Relaxed structures: ZrGaSe

Films of ZrGaSe with (100) faces were cut to different thicknesses. Each has the bulk's composition, and bare surfaces. Indices refer to the conventional cell of the ordered crystal (P4/nmm). The in-plane lattice was held at the bulk's, and all atoms relaxed.

The (100) surface of ZrGaSe (P4/nmm), 3.7 Å film, relaxed in r2SCAN:
6
Lattice="3.6842 0 0 0 8.5705 0 0 0 14.8289" pbc="T T F"
Se 1.842 4.371 5.711
Zr 0 5.808 7.072
Ga 0 0.744 7.332
Ga 1.842 7.826 7.497
Zr 1.842 2.763 7.757
Se 0 4.2 9.118

The (100) surface of ZrGaSe (P4/nmm), 3.7 Å film, relaxed in PBEsol:
6
Lattice="3.6554 0 0 0 8.4155 0 0 0 14.8289" pbc="T T F"
Se 1.828 4.23 5.691
Zr 0 5.66 7.022
Ga 0 0.76 7.355
Ga 1.828 7.655 7.474
Zr 1.828 2.755 7.807
Se 0 4.185 9.138

The (100) surface of ZrGaSe (P4/nmm), 5.5 Å film, relaxed in r2SCAN:
9
Lattice="3.6842 0 0 0 8.5705 0 0 0 16.6578" pbc="T T F"
Se 1.842 5.212 6.382
Ga 0 0.193 6.621
Zr 1.842 2.442 6.727
Se 0 3.303 8.329
Zr 0 6.047 8.329
Ga 1.842 8.32 8.329
Zr 1.842 2.442 9.931
Ga 0 0.193 10.037
Se 1.842 5.212 10.276

The (100) surface of ZrGaSe (P4/nmm), 5.5 Å film, relaxed in PBEsol:
9
Lattice="3.6554 0 0 0 8.4155 0 0 0 16.6578" pbc="T T F"
Se 1.828 5.136 6.404
Ga 0 0.155 6.591
Zr 1.828 2.4 6.723
Se 0 3.24 8.329
Zr 0 5.946 8.329
Ga 1.828 8.195 8.329
Zr 1.828 2.4 9.935
Ga 0 0.155 10.067
Se 1.828 5.136 10.254

The (100) surface of ZrGaSe (P4/nmm), 7.3 Å film, relaxed in r2SCAN:
12
Lattice="3.6842 0 0 0 8.5705 0 0 0 18.4867" pbc="T T F"
Se 1.842 5.261 6.174
Ga 0 0.441 6.514
Zr 1.842 2.609 6.8
Zr 0 6.161 8.032
Ga 1.842 8.485 8.253
Se 0 3.234 8.561
Se 1.842 5.337 9.926
Ga 0 0.085 10.234
Zr 1.842 2.409 10.455
Zr 0 5.961 11.687
Ga 1.842 8.129 11.972
Se 0 3.309 12.313

The (100) surface of ZrGaSe (P4/nmm), 7.3 Å film, relaxed in PBEsol:
12
Lattice="3.6554 0 0 0 8.4155 0 0 0 18.4867" pbc="T T F"
Se 1.828 5.222 6.182
Ga 0 0.425 6.514
Zr 1.828 2.604 6.806
Zr 0 6.045 8.056
Ga 1.828 8.356 8.287
Se 0 3.18 8.566
Se 1.828 5.235 9.921
Ga 0 0.059 10.2
Zr 1.828 2.371 10.431
Zr 0 5.811 11.681
Ga 1.828 7.99 11.973
Se 0 3.194 12.305

The (100) surface of ZrGaSe (P4/nmm), 9.1 Å film, relaxed in r2SCAN:
15
Lattice="3.6842 0 0 0 8.5705 0 0 0 20.3156" pbc="T T F"
Se 1.842 5.24 6.282
Ga 0 0.346 6.596
Zr 1.842 2.563 6.704
Zr 0 6.114 8.197
Ga 1.842 8.4 8.258
Se 0 3.226 8.448
Zr 1.842 2.164 10.158
Se 1.842 5.276 10.158
Ga 0 8.429 10.158
Se 0 3.226 11.868
Zr 0 6.114 12.119
Ga 1.842 8.4 12.058
Zr 1.842 2.563 13.612
Ga 0 0.346 13.719
Se 1.842 5.24 14.033

The (100) surface of ZrGaSe (P4/nmm), 9.1 Å film, relaxed in PBEsol:
15
Lattice="3.6554 0 0 0 8.4155 0 0 0 20.3156" pbc="T T F"
Se 1.828 5.179 6.303
Ga 0 0.325 6.585
Zr 1.828 2.529 6.726
Zr 0 5.98 8.215
Ga 1.828 8.253 8.281
Se 0 3.171 8.462
Zr 1.828 2.139 10.158
Se 1.828 5.147 10.158
Ga 0 8.264 10.158
Se 0 3.171 11.854
Ga 1.828 8.253 12.034
Zr 0 5.98 12.101
Zr 1.828 2.529 13.589
Ga 0 0.325 13.73
Se 1.828 5.179 14.013
